Crystal record: Be2CoO3F (R-3c)

The starting structure is that of Be2BO3F (R-3c), with B replaced by Co.

Method
VASP relaxed the atoms and the lattice in PBE+U, with PBE PAW potentials (Be, O, F, Co), a 520 eV cutoff, Gaussian smearing of 0.05 eV, U = 3.32 eV on Co d and 6×6×6 k-points along the computed cell's own vectors. r2SCAN was run once at that geometry, with no U, from the same starting spins. The spins are collinear and spin–orbit coupling is left out, so no moment has an orbital part. An atom's moment is the part within a sphere round it, so the atoms' moments needn't add up to the cell's. In a test, such moments on V to Ni lay typically 0.2 to 0.4 μB from measured ordered moments. In a test, a search of spin orders like the one below ended with antiparallel spins for three in four known antiferromagnets, and with parallel ones for seven in eight ferromagnets.

Computing times, on virtual CPUs of a shared server
Method | k-points | Work | Runs | Total CPU time
PBE+U (VASP) | 6×6×6 | 1 cell of 14 atoms, relaxed | 12 | 7.4 h
r2SCAN (VASP) | 6×6×6 | 1 cell of 14 atoms, fixed geometry | 1 | 31 min
A total includes any relaxation, mostly from another method's geometry, and further runs for band edges, spin states, other properties or references, whose cells and meshes can differ.

The PBE+U formation energy is against the pure elements, each relaxed by the same method but with no U on Co. It includes the fitted corrections of Wang et al. (2021) that the Materials Project uses: −0.687 eV for each O, −0.462 eV for each F and −1.638 eV for each Co. In a test on known compounds, such values lay typically 0.05 eV per atom from measured enthalpies, and over 0.18 in one case of ten. It doesn't show whether the crystal is stable against other compounds.

Structure
The crystal is trigonal, R-3c (No. 167, hexagonal axes), with a = 4.899 Å, c = 25.134 Å. These and the sites are of the conventional cell, and the computed one has 14 atoms.

Element | Site | Position | Spin moment in PBE+U (μB) | Spin moment in r2SCAN (μB)
Be | 12c | 0, 0, 0.0636 | 0.02 | 0.02
O | 18e | 0, 0.3627, 1/4 | 0.26 | 0.29
F | 6b | 0, 0, 0 | 0.01 | 0.01
Co | 6a | 0, 0, 1/4 | 3.00 | 2.95

Results
Property | Method and value
Net spin moment of the 14-atom cell | PBE+U gives 8.00 μB, r2SCAN gives 8.00 μB
Formation energy | PBE+U gives −2.408 eV/atom
Volume | PBE+U gives 12.44 Å³ per atom

In PBE+U the state given has parallel spins, and a gap at the computed k-points. Its spins started with sizes of 4 μB on Co. The crystal was first relaxed from a start with parallel spins, and two other patterns of signs were then tried at that geometry. The first state is the one given. The nearest other had antiparallel spins that cancel, and lay within 1 meV per atom of Co of it, above or below. So small a difference leaves the true order open. The relaxation kept the symmetry of the atoms and their starting spins. Any distortions of under 0.02 Å were then averaged out.